Orthorhombic LaNiAl2 from first principles

The starting structure is that of LaNiGa2 (Cmmm), with Ga replaced by Al.

Method
PBEsol: plane-wave DFT (Quantum ESPRESSO), gave the structure
SevenNet-l3i5: machine-learned potential, relaxed for itself
LAK: meta-GGA DFT (VASP), at the PBEsol geometry

Computing times, on virtual CPUs of a shared server
Method | k-points | One run
PBEsol (Quantum ESPRESSO) | 9×9×9 | 14 min on 16 CPUs
LAK (VASP) | 9×9×9 | not given
SevenNet-l3i5 | n/a | under 1 s on 1 CPU
One run is the wall time to compute the 8-atom cell from scratch, at fixed geometry with those k-points, plus any analysis of its bands, orbitals and charges, which differs between methods.

The density of states is a broadened average over interpolated bands, and can be 20% or more from the value at the Fermi level itself. The properties listed below are for a state with no moment on Ni. The k-mesh alone can make changes of about 3% in the density of states, so its trend here is hardly resolved.

Structure
The crystal is orthorhombic (Cmmm). Its primitive cell in extended XYZ format, in Å:
8
Lattice="-1.0014 4.1507 0 0 0 4.1946 8.1058 4.1519 0" pbc="T T T"
Al -0.501 2.075 0
Al 0 0 2.097
Al 4.041 5.367 2.097
Al 3.064 2.935 2.097
Ni 6.384 5.933 2.097
Ni 0.72 2.37 2.097
La 1.407 4.732 0
La 5.698 3.571 0

Properties
Formation energy (eV/atom): SevenNet-l3i5 gives −0.588
Volume per atom (Å³): PBEsol gives 19.82, SevenNet-l3i5 gives 20.33
Bulk modulus (GPa): SevenNet-l3i5 gives 79
Density of states at E_F (states/eV per atom): PBEsol gives 0.78, LAK gives 0.66
Shear modulus (GPa): SevenNet-l3i5 gives 32
Highest phonon at Γ (cm⁻¹): SevenNet-l3i5 gives 347

It has no band gap in PBEsol, and the states at the Fermi level are mainly Ni d and La d.

Stability
At 0 K, local-orbital PBEsol in the program SIESTA finds no imaginary vibration at the zone centre.